In4Al4Bi7As (Imm2)

This crystal was modelled from InAlSb2 (P-4m2) by replacing Sb by Bi, then replacing 12.5% of the Bi by As in an ordered pattern.

Method
Structure relaxed by PBE in the program VASP. Relaxed separately: the machine-learned potential PET-OMAD-S+D3(BJ).

Computing times, on virtual CPUs of a shared server
Method | k-points | One run
PBE (VASP) | 4×4×4 | 3.2 min on 12 CPUs
HSE06+D3(BJ) (VASP) | 2×2×2 | 16 min on 16 CPUs
PET-OMAD-S+D3(BJ) | n/a | under 1 s on 1 CPU
One run is the wall time to compute the 16-atom cell from scratch, at fixed geometry with those k-points, plus any analysis of its bands, orbitals and charges, which differs between methods.

Properties
Method | Formation energy (eV/atom) | Volume per atom (Å³)
PBE | 0.017 | 35.17
PET-OMAD-S+D3(BJ) | 0.144 | 32.26

It has no band gap in PBE.

Stability
At 0 K, PET-OMAD-S+D3(BJ) finds a vibration that is very soft or unstable. Its PBE energy of mixing from InAlBi2 and InAlAs2 in the P-4m2 structure is +22 meV/atom.

Structure
The crystal is orthorhombic (Imm2). Its primitive cell in POSCAR format:
In4Al4Bi7As
1.0
-4.6351 -4.6176 6.5736
4.6351 -4.6176 -6.5736
4.6351 -4.6176 6.5736
Al In As Bi
4 4 1 7
Direct
0.0182 0.0114 0.0069
0.0012 0.5018 0.4994
0.4988 0.9994 0.4994
0.4818 0.4749 0.0069
0.4901 0.006 0.0039
0.5042 0.5006 0.4952
0.0099 0.006 0.4841
0.9958 0.5006 0.0035
0.25 0.1322 0.1178
0.25 0.6319 0.6181
0.75 0.1346 0.6154
0.75 0.638 0.112
0.2509 0.6154 0.1332
0.2491 0.1159 0.6355
0.7486 0.6154 0.6355
0.7514 0.1159 0.1332